Relaxed structures: GeTe2

Biaxial strain was applied to GeTe2 in the (001) plane. Positive strain is tensile. The atoms and the rest of the lattice relaxed, so that the only stress is the imposed one.

GeTe2 (Fdd2), relaxed in r2SCAN:
{"group": "Fdd2", "cell": {"a": 13.576, "b": 25.953, "c": 7.813}, "sites": [["Ge", "8a", 0, 0, 0.9961], ["Ge", "16b", 0.1234, 0.3618, 0.51], ["Te", "16b", 0.0503, 0.4262, 0.287], ["Te", "16b", 0.0578, 0.3707, 0.8216], ["Te", "16b", 0.0848, 0.2696, 0.4021]]}

GeTe2 (Fdd2), relaxed in PBEsol:
{"group": "Fdd2", "cell": {"a": 13.359, "b": 25.349, "c": 7.494}, "sites": [["Ge", "8a", 0, 0, 0.9929], ["Ge", "16b", 0.1164, 0.3584, 0.5098], ["Te", "16b", 0.0419, 0.4233, 0.2725], ["Te", "16b", 0.0506, 0.3685, 0.8355], ["Te", "16b", 0.0789, 0.2629, 0.4045]]}

GeTe2 (Fdd2), -3% biaxial strain in the (001) plane, relaxed in r2SCAN:
{"group": "Fdd2", "cell": {"a": 13.168, "b": 25.174, "c": 8.111}, "sites": [["Ge", "8a", 0, 0, 0.9989], ["Ge", "16b", 0.1231, 0.3602, 0.5104], ["Te", "16b", 0.0474, 0.425, 0.2939], ["Te", "16b", 0.0626, 0.371, 0.8137], ["Te", "16b", 0.079, 0.2668, 0.4013]]}

GeTe2 (Fdd2), -3% biaxial strain in the (001) plane, relaxed in PBEsol:
{"group": "Fdd2", "cell": {"a": 12.959, "b": 24.589, "c": 7.673}, "sites": [["Ge", "8a", 0, 0, 0.9944], ["Ge", "16b", 0.1187, 0.3576, 0.5133], ["Te", "16b", 0.0486, 0.4236, 0.2744], ["Te", "16b", 0.0589, 0.3708, 0.8343], ["Te", "16b", 0.0718, 0.2618, 0.3995]]}

GeTe2 (Fdd2), -1.5% biaxial strain in the (001) plane, relaxed in r2SCAN:
{"group": "Fdd2", "cell": {"a": 13.372, "b": 25.563, "c": 7.939}, "sites": [["Ge", "8a", 0, 0, 0.9972], ["Ge", "16b", 0.123, 0.361, 0.5102], ["Te", "16b", 0.0489, 0.4255, 0.2896], ["Te", "16b", 0.0598, 0.371, 0.8185], ["Te", "16b", 0.0818, 0.2681, 0.4018]]}

GeTe2 (Fdd2), -1.5% biaxial strain in the (001) plane, relaxed in PBEsol:
{"group": "Fdd2", "cell": {"a": 13.159, "b": 24.969, "c": 7.58}, "sites": [["Ge", "8a", 0, 0, 0.9935], ["Ge", "16b", 0.1168, 0.3577, 0.5112], ["Te", "16b", 0.0436, 0.4231, 0.2736], ["Te", "16b", 0.0538, 0.3694, 0.8346], ["Te", "16b", 0.0755, 0.2618, 0.4027]]}

GeTe2 (Fdd2), +1.5% biaxial strain in the (001) plane, relaxed in r2SCAN:
{"group": "Fdd2", "cell": {"a": 13.779, "b": 26.342, "c": 7.707}, "sites": [["Ge", "8a", 0, 0, 0.9956], ["Ge", "16b", 0.1238, 0.3625, 0.5094], ["Te", "16b", 0.0512, 0.4268, 0.2851], ["Te", "16b", 0.0558, 0.3704, 0.8239], ["Te", "16b", 0.0875, 0.2711, 0.4026]]}

GeTe2 (Fdd2), +1.5% biaxial strain in the (001) plane, relaxed in PBEsol:
{"group": "Fdd2", "cell": {"a": 13.56, "b": 25.729, "c": 7.41}, "sites": [["Ge", "8a", 0, 0, 0.9925], ["Ge", "16b", 0.1164, 0.3591, 0.5086], ["Te", "16b", 0.041, 0.4237, 0.2714], ["Te", "16b", 0.0479, 0.3676, 0.8364], ["Te", "16b", 0.082, 0.2643, 0.4061]]}

GeTe2 (Fdd2), +3% biaxial strain in the (001) plane, relaxed in r2SCAN:
{"group": "Fdd2", "cell": {"a": 13.983, "b": 26.731, "c": 7.622}, "sites": [["Ge", "8a", 0, 0, 0.9951], ["Ge", "16b", 0.1247, 0.3634, 0.509], ["Te", "16b", 0.0528, 0.4275, 0.2838], ["Te", "16b", 0.0546, 0.3699, 0.8258], ["Te", "16b", 0.0904, 0.2728, 0.4026]]}

GeTe2 (Fdd2), +3% biaxial strain in the (001) plane, relaxed in PBEsol:
{"group": "Fdd2", "cell": {"a": 13.76, "b": 26.109, "c": 7.329}, "sites": [["Ge", "8a", 0, 0, 0.9922], ["Ge", "16b", 0.1163, 0.3599, 0.5076], ["Te", "16b", 0.0406, 0.4241, 0.2701], ["Te", "16b", 0.0452, 0.3665, 0.8374], ["Te", "16b", 0.085, 0.2658, 0.4075]]}

GeTe2 (Fdd2), +3% biaxial strain in the (001) plane, other dimensions held, relaxed in r2SCAN:
{"group": "Fdd2", "cell": {"a": 13.983, "b": 26.731, "c": 7.813}, "sites": [["Ge", "8a", 0, 0, 0.9965], ["Ge", "16b", 0.1235, 0.1137, 0.259], ["Te", "16b", 0.0534, 0.4276, 0.2903], ["Te", "16b", 0.0573, 0.3704, 0.8196], ["Te", "16b", 0.0909, 0.2734, 0.4016]]}

GeTe2 (Fdd2), +3% biaxial strain in the (001) plane, other dimensions held, relaxed in PBEsol:
{"group": "Fdd2", "cell": {"a": 13.76, "b": 26.109, "c": 7.493}, "sites": [["Ge", "8a", 0, 0, 0.9913], ["Ge", "16b", 0.1187, 0.3604, 0.5095], ["Te", "16b", 0.0433, 0.4241, 0.2758], ["Te", "16b", 0.0489, 0.3675, 0.8336], ["Te", "16b", 0.0857, 0.267, 0.4043]]}
